Relaxed structures: Ta3Nb5P8

One point defect at a time was put into Ta3Nb5P8: P vacancy (site 5 of 5); Nb vacancy (site 1 of 3). The perfect cell has 32 atoms. Its lattice was held, and the atoms relaxed.

A neutral P vacancy (site 5 of 5) in Ta3Nb5P8 (P1), 32-atom cell, relaxed in r2SCAN:
31
Lattice="2.3568 5.7181 -0.0022 -7.0704 5.7181 0.0067 4.7046 0 9.4227" pbc="T T T"
Nb -4.707 5.717 0.011
P -2.355 6.649 0.006
P -1.151 3.772 1.144
Nb 1.186 2.856 1.2
Nb -1.181 8.573 1.184
P -3.562 9.555 1.161
P -4.728 6.667 2.345
P 0.036 6.652 2.321
Ta -2.348 5.714 2.355
Ta 2.369 5.713 2.393
Nb -1.188 2.858 3.536
P 1.177 3.821 3.537
Nb -3.543 8.576 3.529
P -1.183 9.534 3.524
Ta 2.353 0.003 4.71
Ta -0.005 5.72 4.714
P -2.354 6.664 4.706
P 2.346 6.666 4.721
Nb 1.185 2.856 5.9
P -1.185 3.815 5.897
P 3.533 3.826 5.895
Nb -1.185 8.58 5.896
Ta -2.387 5.705 7.036
P 2.37 0.945 7.087
Ta 2.34 5.724 7.069
P -0.052 6.654 7.103
Nb 3.52 2.864 8.223
Nb 1.169 8.565 8.247
P 1.178 3.817 8.263
P -1.191 9.514 8.284
Nb 4.694 5.709 9.413

A neutral P vacancy (site 5 of 5) in Ta3Nb5P8 (P1), 32-atom cell, relaxed in PBEsol:
31
Lattice="2.3447 5.6439 -0.0027 -7.0347 5.6441 0.0084 4.6786 0.0001 9.374" pbc="T T T"
Nb -4.691 5.648 0.012
P -2.343 6.559 0.006
P -1.147 3.725 1.141
Nb 1.175 2.815 1.189
Nb -1.177 8.467 1.177
P -3.544 9.42 1.155
Ta -2.338 5.642 2.346
P -4.701 6.577 2.335
P 0.028 6.568 2.313
Ta 2.354 5.647 2.361
Nb -1.183 2.827 3.52
P 1.171 3.767 3.514
Nb -3.526 8.466 3.514
P -1.18 9.402 3.509
Ta 2.339 0.005 4.687
Ta -0.006 5.65 4.69
P -2.346 6.576 4.69
P 2.336 6.579 4.689
Nb 1.175 2.823 5.867
P -1.18 3.764 5.87
P 3.514 3.765 5.867
Nb -1.18 8.472 5.866
Ta -2.375 5.638 7.02
Ta 2.329 5.652 7.031
P 4.697 6.576 7.047
P -0.045 6.567 7.063
Nb 3.504 2.825 8.188
P 1.17 3.765 8.222
Nb 1.164 8.456 8.205
P -1.188 9.384 8.242
Nb 4.676 5.643 9.365

A neutral Nb vacancy (site 1 of 3) in Ta3Nb5P8 (P1), 32-atom cell, relaxed in r2SCAN:
31
Lattice="2.3568 5.7181 -0.0022 -7.0704 5.7181 0.0067 4.7046 0 9.4227" pbc="T T T"
P -2.36 6.664 0.011
Nb 1.174 2.873 1.175
P -1.184 3.83 1.174
Nb -1.179 8.574 1.187
P -3.535 9.541 1.187
Ta -2.365 5.714 2.378
Ta 2.367 5.723 2.368
P -4.711 6.681 2.358
P 0.014 6.66 2.377
Nb -1.172 2.882 3.533
P 1.18 3.831 3.534
Nb -3.541 8.577 3.55
P -1.163 9.504 3.535
Ta -0.037 5.696 4.737
P -2.41 6.677 4.73
P 2.313 6.668 4.711
Ta -2.39 11.397 4.666
Nb 1.176 2.863 5.888
P -1.18 3.774 5.881
P 3.516 3.813 5.908
P 2.392 0.915 7.051
Ta -2.315 5.663 7.098
Ta 2.336 5.716 7.071
P 0.002 6.723 7.072
Nb 3.532 2.866 8.241
P 1.179 3.809 8.25
P -1.205 9.499 8.23
Nb 1.18 8.577 8.251
P 4.706 0.951 9.399
Nb -0.002 5.716 9.404
Nb 4.717 5.705 9.418

A neutral Nb vacancy (site 1 of 3) in Ta3Nb5P8 (P1), 32-atom cell, relaxed in PBEsol:
31
Lattice="2.3447 5.6439 -0.0027 -7.0347 5.6441 0.0084 4.6786 0.0001 9.374" pbc="T T T"
P -2.345 6.573 0.02
Nb 1.168 2.839 1.158
P -1.179 3.776 1.17
Nb -1.173 8.468 1.189
P -3.515 9.417 1.179
P -4.688 6.592 2.342
Ta -2.353 5.643 2.377
Ta 2.353 5.65 2.35
P 0.012 6.567 2.356
Nb -1.163 2.835 3.508
P 1.169 3.776 3.517
Nb -3.533 8.475 3.526
P -1.158 9.362 3.549
Ta -0.042 5.628 4.711
P -2.386 6.631 4.718
P 2.305 6.574 4.688
Ta -2.37 11.258 4.653
Nb 1.168 2.827 5.858
P -1.198 3.705 5.85
P 3.517 3.745 5.877
P 2.374 0.905 7.017
Ta 2.325 5.645 7.038
P -0.007 6.662 7.027
Ta -2.311 5.599 7.053
Nb 3.506 2.827 8.205
P 1.168 3.76 8.206
Nb 1.179 8.469 8.216
P -1.199 9.356 8.162
P 4.677 0.933 9.352
Nb -0.005 5.649 9.356
Nb 4.691 5.63 9.366
